Relaxed structures: SiGe

Hydrostatic pressure was applied to SiGe. The atoms and the lattice relaxed at each pressure.

SiGe (Pmma), relaxed in SCAN (GPAW):
{"group": "Pmma", "cell": {"a": 3.917, "b": 3.927, "c": 5.542}, "sites": [["Ge", "2e", 0.25, 0, 0.8692], ["Si", "2f", 0.25, 0.5, 0.6196]]}

SiGe (Pmma), at 1.5 GPa, relaxed in PBEsol (GPAW):
{"group": "Pmma", "cell": {"a": 3.903, "b": 3.914, "c": 5.517}, "sites": [["Ge", "2e", 0.25, 0, 0.8691], ["Si", "2f", 0.25, 0.5, 0.6195]]}

SiGe (Pmma), at 1.5 GPa, relaxed in SCAN (GPAW):
{"group": "Pmma", "cell": {"a": 3.896, "b": 3.906, "c": 5.51}, "sites": [["Ge", "2e", 0.25, 0, 0.8692], ["Si", "2f", 0.25, 0.5, 0.6196]]}

SiGe (Pmma), at 3 GPa, relaxed in PBEsol (GPAW):
{"group": "Pmma", "cell": {"a": 3.882, "b": 3.893, "c": 5.486}, "sites": [["Ge", "2e", 0.25, 0, 0.8691], ["Si", "2f", 0.25, 0.5, 0.6195]]}

SiGe (Pmma), at 3 GPa, relaxed in SCAN (GPAW):
{"group": "Pmma", "cell": {"a": 3.876, "b": 3.886, "c": 5.48}, "sites": [["Ge", "2e", 0.25, 0, 0.8691], ["Si", "2f", 0.25, 0.5, 0.6196]]}

SiGe (Pmma), at 6 GPa, relaxed in PBEsol (GPAW):
{"group": "Pmma", "cell": {"a": 3.844, "b": 3.856, "c": 5.43}, "sites": [["Ge", "2e", 0.25, 0, 0.869], ["Si", "2f", 0.25, 0.5, 0.6195]]}

SiGe (Pmma), at 6 GPa, relaxed in PBE (Quantum ESPRESSO):
{"group": "Pmma", "cell": {"a": 3.869, "b": 3.877, "c": 5.468}, "sites": [["Ge", "2e", 0.25, 0, 0.8684], ["Si", "2f", 0.25, 0.5, 0.6191]]}

SiGe (Pmma), at 6 GPa, relaxed in SCAN (GPAW):
{"group": "Pmma", "cell": {"a": 3.84, "b": 3.851, "c": 5.427}, "sites": [["Ge", "2e", 0.25, 0, 0.8691], ["Si", "2f", 0.25, 0.5, 0.6196]]}
